Relaxed structures: Pt10PbSnSi2

Shear strain was applied to Pt10PbSnSi2 between [100] and [010]. The strain is the decrease of the right angle between them, in hundredths of a radian. Indices refer to the conventional cell of the ordered crystal (Pmmm). On the tetragonal axes of the simpler crystal in which Sn and Pb aren't told apart, [010] is of the type <001> and [100] is of the type <100>. Only the atoms relaxed in the strained cells.

Pt10PbSnSi2 (Pmmm), +1.8% shear strain between [100] and [010], relaxed in PBEsol (VASP):
{"group": "P2/m", "cell": {"a": 3.969, "b": 7.953, "c": 7.084, "beta": 91.03}, "sites": [["Pb", "1e", 0.5, 0.5, 0], ["Pt", "2i", 0, 0.2391, 0], ["Pt", "2m", 0.0012, 0, 0.7005], ["Pt", "2n", 0.0001, 0.5, 0.2983], ["Pt", "4o", 0.4979, 0.2471, 0.2983], ["Si", "2k", 0, 0.2509, 0.5], ["Sn", "1d", 0.5, 0, 0]]}

Pt10PbSnSi2 (Pmmm), +3.6% shear strain between [100] and [010], relaxed in PBEsol (VASP):
{"group": "P2/m", "cell": {"a": 3.969, "b": 7.953, "c": 7.085, "beta": 92.06}, "sites": [["Pb", "1e", 0.5, 0.5, 0], ["Pt", "2i", 0, 0.239, 0], ["Pt", "2m", 0.0025, 0, 0.7005], ["Pt", "2n", 0, 0.5, 0.2983], ["Pt", "4o", 0.4955, 0.2472, 0.2987], ["Si", "2k", 0, 0.251, 0.5], ["Sn", "1d", 0.5, 0, 0]]}

Pt10PbSnSi2 (Pmmm), +5.4% shear strain between [100] and [010], relaxed in PBEsol (VASP):
{"group": "P2/m", "cell": {"a": 3.97, "b": 7.953, "c": 7.086, "beta": 93.09}, "sites": [["Pb", "1e", 0.5, 0.5, 0], ["Pt", "2i", 0, 0.2388, 0], ["Pt", "2m", 0.0038, 0, 0.7004], ["Pt", "2n", 0.0001, 0.5, 0.2984], ["Pt", "4o", 0.4932, 0.2472, 0.2991], ["Si", "2k", 0, 0.251, 0.5], ["Sn", "1d", 0.5, 0, 0]]}
